Relaxed structures: Ag8Zn2Ga

The outermost plane of Ag on both faces of a (001) film of Ag8Zn2Ga was replaced by Li, Mg or Au. The film has 22 atoms in its cell. They relaxed, at the in-plane lattice that an earlier step gave it.

A (001) film of Ag8Zn2Ga, about 12 Å thick (on the ordered crystal's own axes), relaxed in PBEsol:
22
Lattice="4.1115 0 0 -2.0557 7.0658 0 0 0 24.6451" pbc="T T F"
Ag 2.056 4.773 6.677
Zn 2.056 2.04 7.246
Ag 0 6.426 7.583
Ag 0 3.599 8.023
Ag 0 0.897 8.672
Ga 2.056 5.3 9.302
Ag 2.056 2.579 9.828
Ag 0 6.931 10.468
Ag 0 4.117 10.908
Zn 0 1.429 11.442
Ag 2.056 5.757 12.029
Ag 2.056 2.837 12.616
Zn 2.056 0.099 13.203
Ag 0 4.477 13.737
Ag 0 1.662 14.177
Ag 2.056 6.015 14.817
Ga 2.056 3.294 15.343
Ag 2.056 0.631 15.973
Ag 0 4.994 16.622
Ag 0 2.168 17.062
Zn 2.056 6.554 17.4
Ag 2.056 3.821 17.968

A (001) film of Ag8Zn2Ga, about 12 Å thick (on the ordered crystal's own axes), with Li for the outermost Ag, relaxed in PBEsol:
22
Lattice="4.1115 0 0 -2.0557 7.0658 0 0 0 24.2892" pbc="T T F"
Li 2.056 4.845 6.342
Zn 2.056 1.945 7.119
Ag 0 6.342 7.57
Ag 0 3.601 7.75
Ag 0 0.908 8.534
Ga 2.056 5.273 9.048
Ag 2.056 2.626 9.642
Ag 0 6.994 10.373
Ag 0 4.153 10.721
Zn 0 1.477 11.233
Ag 2.056 5.75 11.833
Ag 2.056 2.844 12.456
Zn 2.056 0.051 13.056
Ag 0 4.441 13.568
Ag 0 1.6 13.916
Ag 2.056 5.968 14.647
Ga 2.056 3.321 15.241
Ag 2.056 0.619 15.756
Ag 0 4.993 16.539
Ag 0 2.252 16.72
Zn 2.056 6.648 17.171
Li 2.056 3.748 17.948

A (001) film of Ag8Zn2Ga, about 12 Å thick (on the ordered crystal's own axes), with Mg for the outermost Ag, relaxed in PBEsol:
22
Lattice="4.1115 0 0 -2.0557 7.0658 0 0 0 24.2892" pbc="T T F"
Mg 2.056 4.754 6.392
Zn 2.056 1.777 7.043
Ag 0 6.195 7.547
Ag 0 3.427 7.621
Ag 0 0.79 8.485
Ga 2.056 5.294 9.266
Ag 2.056 2.613 9.536
Ag 0 6.987 10.382
Ag 0 4.152 10.686
Zn 0 1.469 11.182
Ag 2.056 5.771 11.949
Ag 2.056 2.822 12.34
Zn 2.056 0.059 13.107
Ag 0 4.442 13.603
Ag 0 1.607 13.907
Ag 2.056 5.981 14.753
Ga 2.056 3.3 15.023
Ag 2.056 0.738 15.805
Ag 0 2.398 16.743
Ag 0 5.167 16.668
Zn 2.056 6.817 17.247
Mg 2.056 3.84 17.897

A (001) film of Ag8Zn2Ga, about 12 Å thick (on the ordered crystal's own axes), with Au for the outermost Ag, relaxed in PBEsol:
22
Lattice="4.1115 0 0 -2.0557 7.0658 0 0 0 24.2892" pbc="T T F"
Au 2.056 4.88 6.647
Zn 2.056 2.189 7.012
Ag 0 6.597 7.241
Ag 0 3.659 7.911
Ag 0 0.932 8.444
Ga 2.056 5.344 9.187
Ag 2.056 2.573 9.642
Ag 0 6.925 10.24
Ag 0 4.122 10.744
Zn 0 1.425 11.255
Ag 2.056 5.782 11.869
Ag 2.056 2.811 12.42
Zn 2.056 0.103 13.034
Ag 0 4.472 13.545
Ag 0 1.669 14.049
Ag 2.056 6.02 14.647
Ga 2.056 3.25 15.103
Ag 2.056 0.596 15.845
Ag 0 4.934 16.378
Ag 0 1.997 17.048
Zn 2.056 6.405 17.277
Au 2.056 3.714 17.642
